Relaxed structures: SrNi5P2

Films of SrNi5P2 were cut with (010) or (100) faces. Each has the bulk's composition, and bare surfaces. Indices refer to the conventional cell of the ordered crystal (Immm). The in-plane lattice was held at the bulk's, and all atoms relaxed.

SrNi5P2 (Immm), relaxed in PBEsol (VASP):
{"group": "Immm", "cell": {"a": 3.643, "b": 6.433, "c": 9.09}, "sites": [["Ni", "2d", 0, 0.5, 0], ["Ni", "8l", 0, 0.1865, 0.3389], ["P", "4j", 0, 0.5, 0.2378], ["Sr", "2a", 0, 0, 0]]}

The (010) surface of SrNi5P2 (Immm), 12.9 Å film, relaxed in r2SCAN (VASP):
32
Lattice="9.1691 0 0 0 3.6795 0 0 0 25.05" pbc="T T F"
Ni 1.258 1.84 6.761
Ni 7.911 1.84 6.761
Sr 4.585 1.84 7.453
P 2.143 0 7.604
P 7.026 0 7.604
Ni 0 0 7.941
Ni 1.466 1.84 9.038
Ni 7.703 1.84 9.038
Ni 3.121 0 9.618
Ni 6.048 0 9.618
Ni 4.585 1.84 10.688
P 2.447 1.84 10.95
P 6.722 1.84 10.95
Sr 0 0 11.038
Ni 3.043 0 12.055
Ni 6.126 0 12.055
Ni 1.541 1.84 12.995
Ni 7.628 1.84 12.995
Sr 4.585 1.84 14.012
P 2.137 0 14.101
P 7.032 0 14.101
Ni 0 0 14.362
Ni 1.464 1.84 15.432
Ni 7.705 1.84 15.432
Ni 3.119 0 16.012
Ni 6.05 0 16.012
Ni 4.585 1.84 17.109
P 2.441 1.84 17.446
P 6.728 1.84 17.446
Sr 0 0 17.597
Ni 3.327 0 18.289
Ni 5.842 0 18.289

The (010) surface of SrNi5P2 (Immm), 12.9 Å film, relaxed in PBEsol (VASP):
32
Lattice="9.0901 0 0 0 3.6432 0 0 0 25.05" pbc="T T F"
Ni 1.25 1.822 6.743
Ni 7.84 1.822 6.743
Sr 4.545 1.822 7.491
P 2.142 0 7.618
P 6.948 0 7.618
Ni 0 0 7.944
Ni 1.451 1.822 9.026
Ni 7.639 1.822 9.026
Ni 3.113 0 9.636
Ni 5.977 0 9.636
Ni 4.545 1.822 10.747
Sr 0 0 11.014
P 2.404 1.822 10.953
P 6.686 1.822 10.953
Ni 3.074 0 12.071
Ni 6.016 0 12.071
Ni 1.471 1.822 12.98
Ni 7.619 1.822 12.98
Sr 4.545 1.822 14.036
P 2.141 0 14.097
P 6.949 0 14.097
Ni 0 0 14.303
Ni 1.432 1.822 15.414
Ni 7.658 1.822 15.414
Ni 3.094 0 16.024
Ni 5.996 0 16.024
Ni 4.545 1.822 17.106
P 2.403 1.822 17.432
P 6.687 1.822 17.432
Sr 0 0 17.559
Ni 3.295 0 18.307
Ni 5.795 0 18.307

The (100) surface of SrNi5P2 (Immm), 9.1 Å film, relaxed in r2SCAN (VASP):
40
Lattice="6.4443 0 0 0 9.1691 0 0 0 20.287" pbc="T T F"
Sr 3.222 4.585 6.148
P 0 2.435 6.414
P 0 6.734 6.414
Ni 1.952 1.342 6.672
Ni 4.492 1.342 6.672
Ni 0 4.585 6.74
Ni 1.952 7.827 6.672
Ni 4.492 7.827 6.672
Sr 0 0 8.322
P 3.222 2.181 8.261
Ni 1.21 3.105 8.287
Ni 5.234 3.105 8.287
Ni 1.21 6.064 8.287
Ni 5.234 6.064 8.287
P 3.222 6.988 8.261
Ni 3.222 0 8.51
Ni 2.031 1.591 10.144
Ni 4.413 1.591 10.144
P 0 2.445 10.144
Ni 0 4.585 10.144
Sr 3.222 4.585 10.144
P 0 6.724 10.144
Ni 2.031 7.578 10.144
Ni 4.413 7.578 10.144
Ni 3.222 0 11.777
Sr 0 0 11.965
P 3.222 2.181 12.026
Ni 1.21 3.105 12
Ni 5.234 3.105 12
Ni 1.21 6.064 12
Ni 5.234 6.064 12
P 3.222 6.988 12.026
Ni 0 4.585 13.547
Ni 1.952 1.342 13.615
Ni 4.492 1.342 13.615
Ni 1.952 7.827 13.615
Ni 4.492 7.827 13.615
P 0 2.435 13.873
P 0 6.734 13.873
Sr 3.222 4.585 14.139

The (100) surface of SrNi5P2 (Immm), 9.1 Å film, relaxed in PBEsol (VASP):
40
Lattice="6.4333 0 0 0 9.0901 0 0 0 20.287" pbc="T T F"
Sr 3.217 4.545 6.192
P 0 2.391 6.445
P 0 6.699 6.445
Ni 1.947 1.318 6.711
Ni 4.487 1.318 6.711
Ni 0 4.545 6.732
Ni 1.947 7.772 6.711
Ni 4.487 7.772 6.711
Sr 0 0 8.343
P 3.217 2.185 8.283
Ni 1.21 3.113 8.302
Ni 5.223 3.113 8.302
Ni 1.21 5.977 8.302
Ni 5.223 5.977 8.302
P 3.217 6.905 8.283
Ni 3.217 0 8.515
Ni 2.024 1.559 10.144
Ni 4.409 1.559 10.144
P 0 2.41 10.144
Ni 0 4.545 10.144
Sr 3.217 4.545 10.144
P 0 6.68 10.144
Ni 2.024 7.531 10.144
Ni 4.409 7.531 10.144
Ni 3.217 0 11.772
Sr 0 0 11.944
P 3.217 2.185 12.004
Ni 1.21 3.113 11.985
Ni 5.223 3.113 11.985
Ni 1.21 5.977 11.985
Ni 5.223 5.977 11.985
P 3.217 6.905 12.004
Ni 1.947 1.318 13.576
Ni 4.487 1.318 13.576
Ni 0 4.545 13.555
Ni 1.947 7.772 13.576
Ni 4.487 7.772 13.576
P 0 2.391 13.842
P 0 6.699 13.842
Sr 3.217 4.545 14.095
